Relaxed structures: RuCo2Ni

One point defect at a time was put into RuCo2Ni: Co vacancy; Ru vacancy; O interstitial. The perfect cell has 32 atoms. Its lattice was held, and the atoms relaxed.

A neutral Co vacancy in RuCo2Ni (P4/mmm), 32-atom cell, spin-polarized, relaxed in r2SCAN:
{"group": "Immm", "cell": {"a": 7.137, "b": 7.137, "c": 14.724}, "sites": [["Co", "2a", 0, 0, 0], ["Co", "2b", 0, 0.5, 0.5], ["Co", "2c", 0, 0, 0.5], ["Co", "4i", 0, 0, 0.2469], ["Co", "4j", 0, 0.5, 0.2493], ["Co", "8k", 0.25, 0.25, 0.25], ["Co", "8n", 0.249, 0.2483, 0.5], ["Ni", "8m", 0.2456, 0, 0.3744], ["Ni", "8m", 0.2471, 0, 0.1238], ["Ru", "8l", 0, 0.2524, 0.3744], ["Ru", "8l", 0, 0.2588, 0.1218]]}

A neutral Co vacancy in RuCo2Ni (P4/mmm), 32-atom cell, spin-polarized, relaxed in PBEsol:
{"group": "Immm", "cell": {"a": 7.115, "b": 7.115, "c": 14.064}, "sites": [["Co", "2a", 0, 0, 0], ["Co", "2b", 0, 0.5, 0.5], ["Co", "2c", 0, 0, 0.5], ["Co", "4i", 0, 0, 0.244], ["Co", "4j", 0, 0.5, 0.2484], ["Co", "8k", 0.25, 0.25, 0.25], ["Co", "8n", 0.2465, 0.2499, 0.5], ["Ni", "8m", 0.2463, 0, 0.3743], ["Ni", "8m", 0.2497, 0, 0.1244], ["Ru", "8l", 0, 0.2501, 0.3734], ["Ru", "8l", 0, 0.2597, 0.119]]}

A neutral Ru vacancy in RuCo2Ni (P4/mmm), 32-atom cell, spin-polarized, relaxed in r2SCAN:
{"group": "I4/mmm", "cell": {"a": 7.137, "c": 14.724}, "sites": [["Co", "16n", 0, 0.2456, 0.1233], ["Co", "16n", 0, 0.2505, 0.3757], ["Ni", "8f", 0.25, 0.25, 0.25], ["Ni", "8h", 0.2392, 0.2392, 0], ["Ru", "2b", 0, 0, 0.5], ["Ru", "4c", 0, 0.5, 0], ["Ru", "4d", 0, 0.5, 0.25], ["Ru", "4e", 0, 0, 0.2508]]}

A neutral Ru vacancy in RuCo2Ni (P4/mmm), 32-atom cell, spin-polarized, relaxed in PBEsol:
{"group": "I4/mmm", "cell": {"a": 7.115, "c": 14.064}, "sites": [["Co", "16n", 0, 0.2463, 0.123], ["Co", "16n", 0, 0.25, 0.3749], ["Ni", "8f", 0.25, 0.25, 0.25], ["Ni", "8h", 0.2485, 0.2485, 0], ["Ru", "2b", 0, 0, 0.5], ["Ru", "4c", 0, 0.5, 0], ["Ru", "4d", 0, 0.5, 0.25], ["Ru", "4e", 0, 0, 0.2487]]}

A neutral O interstitial in RuCo2Ni (P4/mmm), 32-atom cell, spin-polarized, relaxed in r2SCAN:
{"group": "I4/mmm", "cell": {"a": 7.137, "c": 14.724}, "sites": [["Co", "8i", 0, 0.2465, 0], ["Co", "8j", 0, 0.2723, 0.5], ["Co", "16n", 0, 0.2504, 0.2502], ["Ni", "4e", 0, 0, 0.1258], ["Ni", "4e", 0, 0, 0.3674], ["Ni", "8g", 0, 0.5, 0.1265], ["O", "2b", 0, 0, 0.5], ["Ru", "16m", 0.2461, 0.2461, 0.1267]]}

A neutral O interstitial in RuCo2Ni (P4/mmm), 32-atom cell, spin-polarized, relaxed in PBEsol:
{"group": "I4/mmm", "cell": {"a": 7.115, "c": 14.064}, "sites": [["Co", "8i", 0, 0.2684, 0], ["Co", "8j", 0, 0.2491, 0.5], ["Co", "16n", 0, 0.2524, 0.25], ["Ni", "4e", 0, 0, 0.1365], ["Ni", "4e", 0, 0, 0.3749], ["Ni", "8g", 0, 0.5, 0.1261], ["O", "2a", 0, 0, 0], ["Ru", "16m", 0.2468, 0.2468, 0.3733]]}
